Ta2W2S3Se5 (Cm)

This crystal was modelled from Ta2Mo2S3Se5 (Cm; itself made from MoSe2 by substitution) by replacing Mo by W.

We optimised the atoms and lattice with plane-wave r2SCAN+D3(BJ) in VASP, keeping the symmetry. We then ran mTASK (VASP) on the result. For comparison we relaxed it with rev-vdW-DF2 (VASP).

Computing times, on virtual CPUs of a shared Intel Xeon server
Method | k-points | One run
r2SCAN+D3(BJ) (VASP) | 9×6×9 | not given
r2SCAN+D3(BJ) (GPAW) | 9×6×9 | 30 min on 8 CPUs
rev-vdW-DF2 (VASP) | 9×6×9 | not given
mTASK (VASP) | 9×6×9 | not given
One run is the wall time to compute the 12-atom cell from scratch, at fixed geometry with those k-points, plus any analysis of its bands, orbitals and charges, which differs between methods.

The formation energy's elemental references include the S8 molecule. mTASK is a more strongly nonlocal form of the meta-GGA TASK, made for the gaps of low-dimensional materials. The density of states is a broadened average over interpolated bands, and can be 20% or more from the value at the Fermi level itself. The k-mesh alone can make changes of about 3% in the density of states, so its trend here is hardly resolved.

The crystal is monoclinic (Cm). Its primitive cell in fractional coordinates:
a, b, c = 3.327, 5.774, 13.143 Å; α, β, γ = 77.68°, 97.27°, 90°
S 0.0648 0.2614 0.1297
S 0.8133 0.8596 0.6265
S 0.9376 0.7388 0.8752
Se 0.3103 0.3575 0.6206
Se 0.1893 0.1394 0.3786
Se 0.4408 0.2308 0.8815
Se 0.5585 0.7674 0.117
Se 0.6877 0.6427 0.3755
W 0.1234 0.5336 0.2467
W 0.6233 0.0416 0.2466
Ta 0.3755 0.9479 0.751
Ta 0.8755 0.4793 0.7511

Method | Formation energy (eV/atom) | Volume per atom (Å³) | Density of states within 0.4 eV of E_F (states/eV per atom)
r2SCAN+D3(BJ) | −0.891 | 20.38 | 0.33
rev-vdW-DF2 | −0.822 | 20.35 | 0.38
mTASK | n/a | n/a | 0.29

It has no band gap in r2SCAN+D3(BJ), and the states at the Fermi level are mainly Ta d.